Relaxed structures: In7Sn5

In In7Sn5, every Sn atom was replaced by Zn, Ge or Pb. Each began in the structure of In7Sn5, and the atoms and the lattice relaxed within its symmetry.

In7Sn5 (Pmm2), relaxed in r2SCAN:
{"group": "Pmm2", "cell": {"a": 3.187, "b": 10.321, "c": 9.833}, "sites": [["In", "1a", 0, 0, 0.5058], ["In", "1a", 0, 0, 0.9906], ["In", "1d", 0.5, 0.5, 0.2537], ["In", "2g", 0, 0.3311, 0.4984], ["In", "2h", 0.5, 0.1762, 0.7497], ["Sn", "1d", 0.5, 0.5, 0.7482], ["Sn", "2g", 0, 0.3332, 0.0049], ["Sn", "2h", 0.5, 0.1602, 0.248]]}

In7Sn5 (Pmm2), relaxed in PBEsol:
{"group": "Pmm2", "cell": {"a": 3.181, "b": 10.181, "c": 9.687}, "sites": [["In", "1a", 0, 0, 0.503], ["In", "1a", 0, 0, 0.9947], ["In", "1d", 0.5, 0.5, 0.2528], ["In", "2g", 0, 0.3321, 0.4998], ["In", "2h", 0.5, 0.1708, 0.7493], ["Sn", "1d", 0.5, 0.5, 0.7492], ["Sn", "2g", 0, 0.3328, 0.0021], ["Sn", "2h", 0.5, 0.164, 0.2492]]}

In7Sn5 (Pmm2), relaxed in r2SCAN+SOC:
{"group": "Pmm2", "cell": {"a": 3.18, "b": 10.334, "c": 9.831}, "sites": [["In", "1a", 0, 0, 0.5061], ["In", "1a", 0, 0, 0.99], ["In", "1d", 0.5, 0.5, 0.2539], ["In", "2g", 0, 0.3308, 0.4984], ["In", "2h", 0.5, 0.1767, 0.7499], ["Sn", "1d", 0.5, 0.5, 0.7477], ["Sn", "2g", 0, 0.3336, 0.0054], ["Sn", "2h", 0.5, 0.1593, 0.2476]]}

In7Zn5 (Pmm2), unstable to distortion according to a learned potential, relaxed in PBEsol:
{"group": "Pmm2", "cell": {"a": 3.072, "b": 9.164, "c": 8.903}, "sites": [["In", "1a", 0, 0, 0.055], ["In", "1a", 0, 0, 0.4454], ["In", "1d", 0.5, 0.5, 0.2174], ["In", "2g", 0, 0.3363, 0.509], ["In", "2h", 0.5, 0.1667, 0.7701], ["Zn", "1d", 0.5, 0.5, 0.788], ["Zn", "2g", 0, 0.3425, 0.9861], ["Zn", "2h", 0.5, 0.2023, 0.2321]]}

In7Zn5 (Pmm2), unstable to distortion according to a learned potential, relaxed in r2SCAN+SOC:
{"group": "Pmm2", "cell": {"a": 2.997, "b": 9.309, "c": 9.261}, "sites": [["In", "1a", 0, 0, 0.0551], ["In", "1a", 0, 0, 0.4312], ["In", "1d", 0.5, 0.5, 0.2028], ["In", "2g", 0, 0.3393, 0.5061], ["In", "2h", 0.5, 0.1659, 0.7599], ["Zn", "1d", 0.5, 0.5, 0.8281], ["Zn", "2g", 0, 0.3193, 0.9901], ["Zn", "2h", 0.5, 0.2067, 0.2355]]}

In7Ge5 (Pmm2), unstable to distortion according to a learned potential, relaxed in PBEsol:
{"group": "Pmm2", "cell": {"a": 3.211, "b": 10.128, "c": 8.339}, "sites": [["Ge", "1d", 0.5, 0.5, 0.8064], ["Ge", "2g", 0, 0.3162, 0.9859], ["Ge", "2h", 0.5, 0.2097, 0.2424], ["In", "1a", 0, 0, 0.0478], ["In", "1a", 0, 0, 0.4445], ["In", "1d", 0.5, 0.5, 0.2154], ["In", "2g", 0, 0.3456, 0.5154], ["In", "2h", 0.5, 0.1546, 0.7494]]}

In7Ge5 (Pmm2), unstable to distortion according to a learned potential, relaxed in r2SCAN+SOC:
{"group": "Pmm2", "cell": {"a": 3.183, "b": 10.36, "c": 8.49}, "sites": [["Ge", "1d", 0.5, 0.5, 0.833], ["Ge", "2g", 0, 0.3079, 0.9838], ["Ge", "2h", 0.5, 0.2153, 0.2387], ["In", "1a", 0, 0, 0.0515], ["In", "1a", 0, 0, 0.439], ["In", "1d", 0.5, 0.5, 0.209], ["In", "2g", 0, 0.3469, 0.5156], ["In", "2h", 0.5, 0.1522, 0.7459]]}

In7Pb5 (Pmm2), relaxed in PBEsol:
{"group": "Pmm2", "cell": {"a": 3.32, "b": 10.314, "c": 9.693}, "sites": [["In", "1a", 0, 0, 0.5112], ["In", "1a", 0, 0, 0.9857], ["In", "1d", 0.5, 0.5, 0.2641], ["In", "2g", 0, 0.3273, 0.5009], ["In", "2h", 0.5, 0.1649, 0.7467], ["Pb", "1d", 0.5, 0.5, 0.7403], ["Pb", "2g", 0, 0.3323, 0.0005], ["Pb", "2h", 0.5, 0.1629, 0.2514]]}

In7Pb5 (Pmm2), relaxed in r2SCAN+SOC:
{"group": "Pmm2", "cell": {"a": 3.347, "b": 10.447, "c": 9.826}, "sites": [["In", "1a", 0, 0, 0.5116], ["In", "1a", 0, 0, 0.981], ["In", "1d", 0.5, 0.5, 0.2741], ["In", "2g", 0, 0.3215, 0.5021], ["In", "2h", 0.5, 0.1645, 0.7473], ["Pb", "1d", 0.5, 0.5, 0.736], ["Pb", "2g", 0, 0.3337, 0.0005], ["Pb", "2h", 0.5, 0.1618, 0.2489]]}

In7Zn5 (Pmm2), held on the lattice of In7Sn5, relaxed in r2SCAN:
{"group": "Pmm2", "cell": {"a": 3.186, "b": 10.318, "c": 9.835}, "sites": [["In", "1a", 0, 0, 0.2934], ["In", "1a", 0, 0, 0.9364], ["In", "1d", 0.5, 0.5, 0.3339], ["In", "2g", 0, 0.2474, 0.482], ["In", "2h", 0.5, 0.2544, 0.7967], ["Zn", "1d", 0.5, 0.5, 0.9271], ["Zn", "2g", 0, 0.3725, 0.0999], ["Zn", "2h", 0.5, 0.18, 0.1262]]}

In7Zn5 (Pmm2), held on the lattice of In7Sn5, relaxed in PBEsol:
{"group": "Pmm2", "cell": {"a": 3.181, "b": 10.179, "c": 9.689}, "sites": [["In", "1a", 0, 0, 0.3032], ["In", "1a", 0, 0, 0.9412], ["In", "1d", 0.5, 0.5, 0.326], ["In", "2g", 0, 0.2532, 0.4812], ["In", "2h", 0.5, 0.2506, 0.7969], ["Zn", "1d", 0.5, 0.5, 0.9199], ["Zn", "2g", 0, 0.3705, 0.0925], ["Zn", "2h", 0.5, 0.1794, 0.1345]]}

In7Zn5 (Pmm2), held on the lattice of In7Sn5, relaxed in r2SCAN+SOC:
{"group": "Pmm2", "cell": {"a": 3.18, "b": 10.334, "c": 9.832}, "sites": [["In", "1a", 0, 0, 0.2923], ["In", "1a", 0, 0, 0.939], ["In", "1d", 0.5, 0.5, 0.3325], ["In", "2g", 0, 0.2477, 0.4801], ["In", "2h", 0.5, 0.2534, 0.7987], ["Zn", "1d", 0.5, 0.5, 0.9264], ["Zn", "2g", 0, 0.3726, 0.0986], ["Zn", "2h", 0.5, 0.1812, 0.1278]]}
